Relaxed structures: TiB2

One point defect at a time was put into TiB2: B vacancy; N interstitial; H interstitial. The perfect cell has 24 atoms. Its lattice was held, and the atoms relaxed.

A neutral B vacancy in TiB2 (P6/mmm), 24-atom cell, relaxed in r2SCAN (VASP):
{"group": "P-6m2", "cell": {"a": 6.055, "c": 6.454}, "sites": [["B", "1b", 0, 0, 0.5], ["B", "1e", "2/3", "1/3", 0], ["B", "1f", "2/3", "1/3", 0.5], ["B", "3j", 0.0011, 0.5005, 0], ["B", "3j", 0.1689, 0.3378, 0], ["B", "3k", 0.001, 0.5005, 0.5], ["B", "3k", 0.1666, 0.3331, 0.5], ["Ti", "2h", "1/3", "2/3", 0.2449], ["Ti", "6n", 0.3346, 0.1673, 0.2467]]}

A neutral B vacancy in TiB2 (P6/mmm), 24-atom cell, relaxed in PBE (VASP):
{"group": "P-6m2", "cell": {"a": 6.066, "c": 6.449}, "sites": [["B", "1c", "1/3", "2/3", 0], ["B", "1d", "1/3", "2/3", 0.5], ["B", "1f", "2/3", "1/3", 0.5], ["B", "3j", 0.1663, 0.3326, 0], ["B", "3j", 0.3286, 0.1643, 0], ["B", "3k", 0.1662, 0.3324, 0.5], ["B", "3k", 0.3336, 0.1668, 0.5], ["Ti", "2g", 0, 0, 0.2456], ["Ti", "6n", 0.0012, 0.5006, 0.2471]]}

A neutral N interstitial in TiB2 (P6/mmm), 24-atom cell, relaxed in r2SCAN (VASP):
{"group": "P-6m2", "cell": {"a": 6.055, "c": 6.454}, "sites": [["B", "2g", 0, 0, 0.2574], ["B", "2h", "1/3", "2/3", 0.2418], ["B", "6n", 0.3429, 0.1715, 0.2366], ["B", "6n", 0.5004, 0.0008, 0.2457], ["N", "1b", 0, 0, 0.5], ["Ti", "1e", "2/3", "1/3", 0], ["Ti", "1f", "2/3", "1/3", 0.5], ["Ti", "3j", 0.1644, 0.3289, 0], ["Ti", "3k", 0.1799, 0.3599, 0.5]]}

A neutral N interstitial in TiB2 (P6/mmm), 24-atom cell, relaxed in PBE (VASP):
{"group": "P-6m2", "cell": {"a": 6.066, "c": 6.449}, "sites": [["B", "2g", 0, 0, 0.2574], ["B", "2h", "1/3", "2/3", 0.2416], ["B", "6n", 0.3429, 0.1715, 0.237], ["B", "6n", 0.5004, 0.0007, 0.2458], ["N", "1b", 0, 0, 0.5], ["Ti", "1e", "2/3", "1/3", 0], ["Ti", "1f", "2/3", "1/3", 0.5], ["Ti", "3j", 0.1645, 0.3289, 0], ["Ti", "3k", 0.1802, 0.3604, 0.5]]}

A neutral H interstitial in TiB2 (P6/mmm), 24-atom cell, relaxed in r2SCAN (VASP):
{"group": "P-6m2", "cell": {"a": 6.055, "c": 6.454}, "sites": [["B", "2g", 0, 0, 0.2461], ["B", "2h", "1/3", "2/3", 0.2484], ["B", "6n", 0.3351, 0.1675, 0.2478], ["B", "6n", 0.5, 0, 0.2492], ["H", "1b", 0, 0, 0.5], ["Ti", "1e", "2/3", "1/3", 0], ["Ti", "1f", "2/3", "1/3", 0.5], ["Ti", "3j", 0.1668, 0.3335, 0], ["Ti", "3k", 0.17, 0.3399, 0.5]]}

A neutral H interstitial in TiB2 (P6/mmm), 24-atom cell, relaxed in PBE (VASP):
{"group": "P-6m2", "cell": {"a": 6.066, "c": 6.449}, "sites": [["B", "2g", 0, 0, 0.2462], ["B", "2h", "1/3", "2/3", 0.2483], ["B", "6n", 0.3351, 0.1675, 0.2478], ["B", "6n", 0.5, 0, 0.2492], ["H", "1b", 0, 0, 0.5], ["Ti", "1e", "2/3", "1/3", 0], ["Ti", "1f", "2/3", "1/3", 0.5], ["Ti", "3j", 0.1667, 0.3335, 0], ["Ti", "3k", 0.1701, 0.3403, 0.5]]}
